Relaxed structures: MnSn2

A uniaxial stress strained MnSn2 along [100]. Positive strain is tensile. The atoms and the rest of the lattice relaxed, so that the only stress is the imposed one.

MnSn2 (I4/mcm), spin-polarized, relaxed in PBE (GPAW):
{"group": "I4/mcm", "cell": {"a": 6.619, "c": 5.401}, "sites": [["Mn", "4a", 0, 0, 0.25], ["Sn", "8h", 0.1646, 0.3354, 0]]}

MnSn2 (I4/mcm), -1% uniaxial strain along [100], spin-polarized, relaxed in PBE (GPAW):
{"group": "Ibam", "cell": {"a": 6.554, "b": 6.629, "c": 5.41}, "sites": [["Mn", "4a", 0, 0, 0.25], ["Sn", "8j", 0.1643, 0.3352, 0.5]]}

MnSn2 (I4/mcm), -0.5% uniaxial strain along [100], spin-polarized, relaxed in PBE (GPAW):
{"group": "Ibam", "cell": {"a": 6.587, "b": 6.624, "c": 5.405}, "sites": [["Mn", "4a", 0, 0, 0.25], ["Sn", "8j", 0.1645, 0.3353, 0.5]]}

MnSn2 (I4/mcm), +0.5% uniaxial strain along [100], spin-polarized, relaxed in PBE (GPAW):
{"group": "Ibam", "cell": {"a": 6.616, "b": 6.653, "c": 5.396}, "sites": [["Mn", "4a", 0, 0, 0.25], ["Sn", "8j", 0.1645, 0.3352, 0]]}

MnSn2 (I4/mcm), +1% uniaxial strain along [100], spin-polarized, relaxed in PBE (GPAW):
{"group": "Ibam", "cell": {"a": 6.613, "b": 6.686, "c": 5.392}, "sites": [["Mn", "4a", 0, 0, 0.25], ["Sn", "8j", 0.1644, 0.3351, 0]]}

MnSn2 (I4/mcm), +1% uniaxial strain along [100], other dimensions held, spin-polarized, relaxed in PBE (GPAW):
{"group": "Ibam", "cell": {"a": 6.62, "b": 6.686, "c": 5.4}, "sites": [["Mn", "4a", 0, 0, 0.25], ["Sn", "8j", 0.1646, 0.335, 0]]}
